Relaxed structures: Rb2CdZnF6

In Rb2CdZnF6, every Cd atom was replaced by Ca, Hg or Pb. Each began in the structure of Rb2CdZnF6, and the atoms and the lattice relaxed within its symmetry.

Rb2CdZnF6 (Fm-3m), relaxed in PBEsol (VASP):
{"group": "Fm-3m", "cell": {"a": 8.518}, "sites": [["Cd", "4a", 0, 0, 0], ["F", "24e", 0, 0, 0.2609], ["Rb", "8c", 0.25, 0.25, 0.25], ["Zn", "4b", 0, 0, 0.5]]}

Rb2CdZnF6 (Fm-3m), relaxed in PBEsol+D3 (GPAW):
{"group": "Fm-3m", "cell": {"a": 8.475}, "sites": [["Cd", "4a", 0, 0, 0], ["F", "24e", 0, 0, 0.2606], ["Rb", "8c", 0.25, 0.25, 0.25], ["Zn", "4b", 0, 0, 0.5]]}

Rb2CdZnF6 (Fm-3m), relaxed in BEEF-vdW (VASP):
{"group": "Fm-3m", "cell": {"a": 8.773}, "sites": [["Cd", "4a", 0, 0, 0], ["F", "24e", 0, 0, 0.2608], ["Rb", "8c", 0.25, 0.25, 0.25], ["Zn", "4b", 0, 0, 0.5]]}

Rb2CaZnF6 (Fm-3m), relaxed in PBEsol (VASP):
{"group": "Fm-3m", "cell": {"a": 8.535}, "sites": [["Ca", "4a", 0, 0, 0], ["F", "24e", 0, 0, 0.2605], ["Rb", "8c", 0.25, 0.25, 0.25], ["Zn", "4b", 0, 0, 0.5]]}

Rb2CaZnF6 (Fm-3m), relaxed in PBEsol+D3 (GPAW):
{"group": "Fm-3m", "cell": {"a": 8.505}, "sites": [["Ca", "4a", 0, 0, 0], ["F", "24e", 0, 0, 0.2606], ["Rb", "8c", 0.25, 0.25, 0.25], ["Zn", "4b", 0, 0, 0.5]]}

Rb2CaZnF6 (Fm-3m), relaxed in BEEF-vdW (VASP):
{"group": "Fm-3m", "cell": {"a": 8.79}, "sites": [["Ca", "4a", 0, 0, 0], ["F", "24e", 0, 0, 0.2604], ["Rb", "8c", 0.25, 0.25, 0.25], ["Zn", "4b", 0, 0, 0.5]]}

Rb2HgZnF6 (Fm-3m), relaxed in PBEsol+D3 (GPAW):
{"group": "Fm-3m", "cell": {"a": 8.604}, "sites": [["F", "24e", 0, 0, 0.2655], ["Hg", "4a", 0, 0, 0], ["Rb", "8c", 0.25, 0.25, 0.25], ["Zn", "4b", 0, 0, 0.5]]}

Rb2HgZnF6 (Fm-3m), relaxed in BEEF-vdW (VASP):
{"group": "Fm-3m", "cell": {"a": 8.89}, "sites": [["F", "24e", 0, 0, 0.2654], ["Hg", "4a", 0, 0, 0], ["Rb", "8c", 0.25, 0.25, 0.25], ["Zn", "4b", 0, 0, 0.5]]}

Rb2PbZnF6 (Fm-3m), relaxed in PBEsol (VASP):
{"group": "Fm-3m", "cell": {"a": 8.855}, "sites": [["F", "24e", 0, 0, 0.2701], ["Pb", "4a", 0, 0, 0], ["Rb", "8c", 0.25, 0.25, 0.25], ["Zn", "4b", 0, 0, 0.5]]}

Rb2PbZnF6 (Fm-3m), relaxed in PBEsol+D3 (GPAW):
{"group": "Fm-3m", "cell": {"a": 8.808}, "sites": [["F", "24e", 0, 0, 0.2701], ["Pb", "4a", 0, 0, 0], ["Rb", "8c", 0.25, 0.25, 0.25], ["Zn", "4b", 0, 0, 0.5]]}

Rb2PbZnF6 (Fm-3m), relaxed in BEEF-vdW (VASP):
{"group": "Fm-3m", "cell": {"a": 9.105}, "sites": [["F", "24e", 0, 0, 0.27], ["Pb", "4a", 0, 0, 0], ["Rb", "8c", 0.25, 0.25, 0.25], ["Zn", "4b", 0, 0, 0.5]]}

Rb2PbZnF6 (Fm-3m), held on the lattice of Rb2CdZnF6, relaxed in r2SCAN (VASP):
{"group": "Fm-3m", "cell": {"a": 8.525}, "sites": [["F", "24e", 0, 0, 0.2704], ["Pb", "4a", 0, 0, 0], ["Rb", "8c", 0.25, 0.25, 0.25], ["Zn", "4b", 0, 0, 0.5]]}

Rb2PbZnF6 (Fm-3m), held on the lattice of Rb2CdZnF6, relaxed in PBEsol (VASP):
{"group": "Fm-3m", "cell": {"a": 8.518}, "sites": [["F", "24e", 0, 0, 0.2697], ["Pb", "4a", 0, 0, 0], ["Rb", "8c", 0.25, 0.25, 0.25], ["Zn", "4b", 0, 0, 0.5]]}

Rb2PbZnF6 (Fm-3m), held on the lattice of Rb2CdZnF6, relaxed in PBEsol+D3 (GPAW):
{"group": "Fm-3m", "cell": {"a": 8.475}, "sites": [["F", "24e", 0, 0, 0.2697], ["Pb", "4a", 0, 0, 0], ["Rb", "8c", 0.25, 0.25, 0.25], ["Zn", "4b", 0, 0, 0.5]]}

Rb2PbZnF6 (Fm-3m), held on the lattice of Rb2CdZnF6, relaxed in BEEF-vdW (VASP):
{"group": "Fm-3m", "cell": {"a": 8.774}, "sites": [["F", "24e", 0, 0, 0.2696], ["Pb", "4a", 0, 0, 0], ["Rb", "8c", 0.25, 0.25, 0.25], ["Zn", "4b", 0, 0, 0.5]]}
